Crystal record: HfMoN2 (C2/m)

The starting structure is that of MoN (P6_3/mmc), with 1/2 of the Mo replaced by Hf in one ordered arrangement.

We optimised the atoms and lattice with plane-wave PBEsol in VASP, keeping the symmetry. For comparison we relaxed it with the machine-learned potential PET-OMAD-S.

Computing times, on virtual CPUs of a shared server
Method | k-points | One run
PBEsol (VASP) | 10×10×4 | 3.8 min on 4 CPUs
LAK (VASP) | 10×10×4 | 4.8 min on 8 CPUs
PET-OMAD-S | n/a | under 1 s on 1 CPU
One run is the wall time to compute the 12-atom cell from scratch, at fixed geometry with those k-points, plus any analysis of its bands, orbitals and charges, which differs between methods.

The density of states is a broadened average over interpolated bands, and can be 20% or more from the value at the Fermi level itself.

Property | Method and value
Formation energy (eV/atom) | PBEsol gives −1.138, PET-OMAD-S gives −1.100
Volume per atom (Å³) | PBEsol gives 10.73, PET-OMAD-S gives 10.79
Bulk modulus (GPa) | PET-OMAD-S gives 281
Density of states within 0.4 eV of E_F (states/eV per atom) | PBEsol gives 0.34

It has no band gap in PBEsol, and the states at the Fermi level are mainly Mo d and Hf d.

At 0 K, PET-OMAD-S finds it unstable, with imaginary vibration in a supercell of 24 atoms (down to 57i cm⁻¹).

{"space_group": "C2/m (No. 12)", "abc_angstrom": [12.455, 2.985, 7.642], "angles": [90, 114.95, 90], "sites": [["N", "4i", 0.3601, 0, 0.4731], ["N", "4i", 0.0345, 0, 0.8139], ["N", "4i", 0.6959, 0, 0.1386], ["Mo", "4i", 0.3266, 0, 0.1531], ["Mo", "2b", 0, 0.5, 0], ["Hf", "4i", 0.1601, 0, 0.3181], ["Hf", "2c", 0, 0, 0.5]]}